Relaxed structures: LaAu2Ag2

In LaAu2Ag2, every Ag atom was replaced by Si, Cu or Cd. Each began in the structure of LaAu2Ag2, and the atoms and the lattice relaxed within its symmetry.

LaAu2Ag2 (I4/mmm), relaxed in SOGGA (VASP):
{"group": "I4/mmm", "cell": {"a": 3.998, "c": 13.132}, "sites": [["Ag", "4d", 0, 0.5, 0.25], ["Au", "4e", 0, 0, 0.3968], ["La", "2a", 0, 0, 0]]}

LaAu2Ag2 (I4/mmm), relaxed in HSE06 (our DFT code):
{"group": "I4/mmm", "cell": {"a": 4.071, "c": 13.524}, "sites": [["Ag", "4d", 0, 0.5, 0.25], ["Au", "4e", 0, 0, 0.3975], ["La", "2a", 0, 0, 0]]}

LaAu2Ag2 (I4/mmm), relaxed in WC (SIESTA):
{"group": "I4/mmm", "cell": {"a": 4.028, "c": 13.283}, "sites": [["Ag", "4d", 0, 0.5, 0.25], ["Au", "4e", 0, 0, 0.3968], ["La", "2a", 0, 0, 0]]}

LaAu2Si2 (I4/mmm), relaxed in PBEsol (our DFT code):
{"group": "I4/mmm", "cell": {"a": 4.429, "c": 10.011}, "sites": [["Au", "4e", 0, 0, 0.3638], ["La", "2a", 0, 0, 0], ["Si", "4d", 0, 0.5, 0.25]]}

LaAu2Si2 (I4/mmm), relaxed in SOGGA (VASP):
{"group": "I4/mmm", "cell": {"a": 4.407, "c": 9.964}, "sites": [["Au", "4e", 0, 0, 0.3641], ["La", "2a", 0, 0, 0], ["Si", "4d", 0, 0.5, 0.25]]}

LaAu2Si2 (I4/mmm), relaxed in r2SCAN (our DFT code):
{"group": "I4/mmm", "cell": {"a": 4.455, "c": 10.14}, "sites": [["Au", "4e", 0, 0, 0.3631], ["La", "2a", 0, 0, 0], ["Si", "4d", 0, 0.5, 0.25]]}

LaAu2Si2 (I4/mmm), relaxed in HSE06 (our DFT code):
{"group": "I4/mmm", "cell": {"a": 4.441, "c": 10.168}, "sites": [["Au", "4e", 0, 0, 0.3639], ["La", "2a", 0, 0, 0], ["Si", "4d", 0, 0.5, 0.25]]}

LaAu2Cu2 (I4/mmm), relaxed in SOGGA (VASP):
{"group": "I4/mmm", "cell": {"a": 3.991, "c": 11.874}, "sites": [["Au", "4e", 0, 0, 0.3847], ["Cu", "4d", 0, 0.5, 0.25], ["La", "2a", 0, 0, 0]]}

LaAu2Cd2 (I4/mmm), relaxed in SOGGA (VASP):
{"group": "I4/mmm", "cell": {"a": 4.148, "c": 13.051}, "sites": [["Au", "4e", 0, 0, 0.3972], ["Cd", "4d", 0, 0.5, 0.25], ["La", "2a", 0, 0, 0]]}

LaAu2Cd2 (I4/mmm), relaxed in WC (SIESTA):
{"group": "I4/mmm", "cell": {"a": 4.166, "c": 13.131}, "sites": [["Au", "4e", 0, 0, 0.397], ["Cd", "4d", 0, 0.5, 0.25], ["La", "2a", 0, 0, 0]]}

LaAu2Cd2 (I4/mmm), held on the lattice of LaAu2Ag2, relaxed in PBEsol (our DFT code):
{"group": "I4/mmm", "cell": {"a": 4.018, "c": 13.209}, "sites": [["Au", "4e", 0, 0, 0.398], ["Cd", "4d", 0, 0.5, 0.25], ["La", "2a", 0, 0, 0]]}

LaAu2Cd2 (I4/mmm), held on the lattice of LaAu2Ag2, relaxed in SOGGA (VASP):
{"group": "I4/mmm", "cell": {"a": 3.997, "c": 13.134}, "sites": [["Au", "4e", 0, 0, 0.3984], ["Cd", "4d", 0, 0.5, 0.25], ["La", "2a", 0, 0, 0]]}

LaAu2Cd2 (I4/mmm), held on the lattice of LaAu2Ag2, relaxed in r2SCAN (our DFT code):
{"group": "I4/mmm", "cell": {"a": 4.066, "c": 13.39}, "sites": [["Au", "4e", 0, 0, 0.3975], ["Cd", "4d", 0, 0.5, 0.25], ["La", "2a", 0, 0, 0]]}

LaAu2Cd2 (I4/mmm), held on the lattice of LaAu2Ag2, relaxed in HSE06 (our DFT code):
{"group": "I4/mmm", "cell": {"a": 4.071, "c": 13.521}, "sites": [["Au", "4e", 0, 0, 0.3984], ["Cd", "4d", 0, 0.5, 0.25], ["La", "2a", 0, 0, 0]]}
